Relaxed structures: K3Zn2F7

In K3Zn2F7, every Zn atom was replaced by Mg or Ca. Each began in the structure of K3Zn2F7, and the atoms and the lattice relaxed within its symmetry.

K3Zn2F7 (I4/mmm), relaxed in r2SCAN+D3(BJ)-ATM (our DFT code):
{"group": "I4/mmm", "cell": {"a": 4.037, "c": 21.02}, "sites": [["F", "2b", 0, 0, 0.5], ["F", "4e", 0, 0, 0.3079], ["F", "8g", 0, 0.5, 0.0949], ["K", "2a", 0, 0, 0], ["K", "4e", 0, 0, 0.1845], ["Zn", "4e", 0, 0, 0.4033]]}

K3Zn2F7 (I4/mmm), relaxed in MS0 (VASP):
{"group": "I4/mmm", "cell": {"a": 4.075, "c": 21.241}, "sites": [["F", "2b", 0, 0, 0.5], ["F", "4e", 0, 0, 0.3084], ["F", "8g", 0, 0.5, 0.095], ["K", "2a", 0, 0, 0], ["K", "4e", 0, 0, 0.1848], ["Zn", "4e", 0, 0, 0.4036]]}

K3Zn2F7 (I4/mmm), relaxed in optB88-vdW (CP2K):
{"group": "I4/mmm", "cell": {"a": 4.094, "c": 21.21}, "sites": [["F", "2b", 0, 0, 0.5], ["F", "4e", 0, 0, 0.3067], ["F", "8g", 0, 0.5, 0.0944], ["K", "2a", 0, 0, 0], ["K", "4e", 0, 0, 0.1843], ["Zn", "4e", 0, 0, 0.403]]}

K3Mg2F7 (I4/mmm), relaxed in r2SCAN (our DFT code):
{"group": "I4/mmm", "cell": {"a": 3.971, "c": 21.064}, "sites": [["F", "2b", 0, 0, 0.5], ["F", "4e", 0, 0, 0.3106], ["F", "8g", 0, 0.5, 0.0943], ["K", "2a", 0, 0, 0], ["K", "4e", 0, 0, 0.1859], ["Mg", "4e", 0, 0, 0.405]]}

K3Mg2F7 (I4/mmm), relaxed in PBEsol (our DFT code):
{"group": "I4/mmm", "cell": {"a": 3.983, "c": 21.051}, "sites": [["F", "2b", 0, 0, 0.5], ["F", "4e", 0, 0, 0.31], ["F", "8g", 0, 0.5, 0.0946], ["K", "2a", 0, 0, 0], ["K", "4e", 0, 0, 0.1859], ["Mg", "4e", 0, 0, 0.4046]]}

K3Mg2F7 (I4/mmm), relaxed in r2SCAN+D3(BJ)-ATM (our DFT code):
{"group": "I4/mmm", "cell": {"a": 3.956, "c": 20.987}, "sites": [["F", "2b", 0, 0, 0.5], ["F", "4e", 0, 0, 0.3103], ["F", "8g", 0, 0.5, 0.0944], ["K", "2a", 0, 0, 0], ["K", "4e", 0, 0, 0.186], ["Mg", "4e", 0, 0, 0.4049]]}

K3Mg2F7 (I4/mmm), relaxed in MS0 (VASP):
{"group": "I4/mmm", "cell": {"a": 3.976, "c": 21.14}, "sites": [["F", "2b", 0, 0, 0.5], ["F", "4e", 0, 0, 0.311], ["F", "8g", 0, 0.5, 0.0942], ["K", "2a", 0, 0, 0], ["K", "4e", 0, 0, 0.1863], ["Mg", "4e", 0, 0, 0.4052]]}

K3Ca2F7 (I4/mmm), unstable to distortion according to a learned potential, relaxed in r2SCAN+D3(BJ)-ATM (our DFT code):
{"group": "I4/mmm", "cell": {"a": 4.386, "c": 22.041}, "sites": [["Ca", "4e", 0, 0, 0.3995], ["F", "2b", 0, 0, 0.5], ["F", "4e", 0, 0, 0.2995], ["F", "8g", 0, 0.5, 0.0981], ["K", "2a", 0, 0, 0], ["K", "4e", 0, 0, 0.1857]]}

K3Ca2F7 (I4/mmm), unstable to distortion according to a learned potential, relaxed in MS0 (VASP):
{"group": "I4/mmm", "cell": {"a": 4.435, "c": 22.273}, "sites": [["Ca", "4e", 0, 0, 0.3994], ["F", "2b", 0, 0, 0.5], ["F", "4e", 0, 0, 0.2995], ["F", "8g", 0, 0.5, 0.0986], ["K", "2a", 0, 0, 0], ["K", "4e", 0, 0, 0.1863]]}

K3Ca2F7 (I4/mmm), unstable to distortion according to a learned potential, relaxed in optB88-vdW (CP2K):
{"group": "I4/mmm", "cell": {"a": 4.409, "c": 22.168}, "sites": [["Ca", "4e", 0, 0, 0.3994], ["F", "2b", 0, 0, 0.5], ["F", "4e", 0, 0, 0.2993], ["F", "8g", 0, 0.5, 0.0982], ["K", "2a", 0, 0, 0], ["K", "4e", 0, 0, 0.1858]]}
